Relaxed structures: Si2CGe

Films of Si2CGe with (010) faces were cut to different thicknesses. Each has the bulk's composition, and bare surfaces. Indices refer to the conventional cell of the ordered crystal (Cm). The in-plane lattice was held at the bulk's, and all atoms relaxed.

The (010) surface of Si2CGe (Cm), 5.1 Å film, relaxed in PBEsol (GPAW):
24
Lattice="6.2098 -0.002 0 -1.8899 11.2695 0 0 0 16.3996" pbc="T T F"
Ge 2.993 0.161 5.912
Ge 3.528 8.706 5.923
C 0.531 2.635 6.612
C -0.817 5.626 6.682
Si 3.787 6.468 6.682
Si 5.398 3.808 6.795
Si 0.898 0.879 6.931
Si 1.309 9.216 6.894
Si 4.178 0.006 8.2
Ge 3.808 2.526 8.2
Si 1.464 3.097 8.2
Ge 2.193 5.466 8.2
Si 0.015 6.448 8.2
C 0.116 8.402 8.2
Si 4.523 9.116 8.2
C 4.202 11.062 8.2
Si 0.898 0.879 9.468
Si 1.309 9.216 9.505
Si 5.398 3.808 9.605
C -0.817 5.626 9.718
Si 3.787 6.468 9.718
C 0.531 2.635 9.788
Ge 2.993 0.161 10.487
Ge 3.528 8.706 10.477

The (010) surface of Si2CGe (Cm), 6.8 Å film, relaxed in PBEsol (GPAW):
32
Lattice="6.2098 -0.002 0 -1.8899 11.2695 0 0 0 18.0995" pbc="T T F"
Ge 3.06 0.053 5.875
Ge 3.379 8.7 6.1
C 0.651 2.686 6.695
Si 3.734 6.429 6.722
Si 5.445 3.79 6.766
C -0.878 5.607 6.766
Si 1.03 0.941 6.917
Si 1.182 9.223 7.016
Si 4.422 0.296 8.06
Ge 3.992 2.628 8.124
Si 1.698 3.206 8.123
Ge 2.091 5.522 8.088
Si -0.088 6.465 8.211
Si 4.496 9.304 8.186
C -1.794 11.248 8.248
C -0.022 8.407 8.258
C 0.923 2.772 9.842
Si 0.857 0.83 9.889
Si 5.441 3.669 9.913
C -0.849 5.613 9.852
Si 3.477 5.93 10.04
Ge 3.047 8.263 9.976
Si 0.753 8.841 9.976
Ge 1.146 11.157 10.012
Si 2.127 3.589 11.083
Si 0.085 6.576 11.182
Si 4.5 9.425 11.333
C -1.823 11.242 11.334
Si 4.679 0.794 11.377
C -0.293 8.321 11.404
Ge 4.324 3.065 12
Ge 2.115 5.687 12.224

The (010) surface of Si2CGe (Cm), 8.5 Å film, relaxed in PBEsol (GPAW):
40
Lattice="6.2098 -0.002 0 -1.8899 11.2695 0 0 0 19.7993" pbc="T T F"
Ge 2.987 0.038 5.782
Ge 3.428 8.692 5.956
Si 3.772 6.46 6.71
C 0.611 2.725 6.764
Si 5.435 3.85 6.798
C -0.834 5.654 6.8
Si 1.033 0.987 6.944
Si 1.257 9.232 6.976
Si 4.39 0.283 7.956
Ge 3.909 2.623 8.057
Ge 2.151 5.507 8.097
Si 4.546 9.284 8.058
C -1.819 11.233 8.238
Si 1.608 3.195 8.262
Si -0.004 6.46 8.251
C 0.065 8.402 8.255
Si 0.717 0.754 9.9
C 0.74 2.698 9.9
Si 5.319 3.705 9.9
C -0.747 5.679 9.9
Si 3.624 6.169 9.9
Ge 3.285 8.497 9.9
Si 0.905 8.908 9.9
Ge 1.139 11.24 9.9
Si 1.608 3.195 11.537
Si -0.004 6.46 11.548
C 0.065 8.402 11.544
C -1.819 11.233 11.562
Ge 3.909 2.623 11.742
Ge 2.151 5.507 11.703
Si 4.546 9.284 11.741
Si 4.39 0.283 11.843
Si 1.257 9.232 12.824
Si 1.033 0.987 12.855
C 0.611 2.725 13.035
Si 5.435 3.85 13.001
C -0.834 5.654 12.999
Si 3.772 6.46 13.089
Ge 3.428 8.692 13.843
Ge 2.987 0.038 14.017
